Relaxed structures: InBP2

The amount of Si in InBP2 was varied, by putting it in place of one In atom in cells of 36 and 16 atoms. In each cell the atoms and the lattice relaxed.

Si substituting for In in InBP2 (P3m1), 11.1% Si, relaxed in PBE (VASP):
{"group": "R3m", "cell": {"a": 10.886, "c": 18.918}, "sites": [["B", "9b", 0.2177, 0.1088, 0.6167], ["B", "9b", 0.2201, 0.4401, 0.6091], ["B", "9b", 0.222, 0.444, 0.9477], ["In", "3a", 0, 0, 0.1146], ["In", "3a", 0, 0, 0.4516], ["In", "18c", 0.0041, 0.3359, 0.7832], ["P", "3a", 0, 0, 0.249], ["P", "3a", 0, 0, 0.5849], ["P", "3a", 0, 0, 0.9023], ["P", "9b", 0.2098, 0.1049, 0.7217], ["P", "9b", 0.221, 0.1105, 0.0459], ["P", "9b", 0.2212, 0.1106, 0.3842], ["P", "18c", 0.0021, 0.3346, 0.2499], ["Si", "3a", 0, 0, 0.7727]]}

Si substituting for In in InBP2 (P3m1), 25% Si, relaxed in PBE (VASP):
{"group": "P3m1", "cell": {"a": 7.165, "c": 6.324}, "sites": [["B", "1b", "1/3", "2/3", 0.489], ["B", "3d", 0.3329, 0.1665, 0.4938], ["In", "3d", 0.5005, 0.001, 0.9775], ["P", "1a", 0, 0, 0.6071], ["P", "1b", "1/3", "2/3", 0.1802], ["P", "3d", 0.3178, 0.1589, 0.1816], ["P", "3d", 0.5005, 0.0011, 0.5798], ["Si", "1a", 0, 0, 0.0258]]}
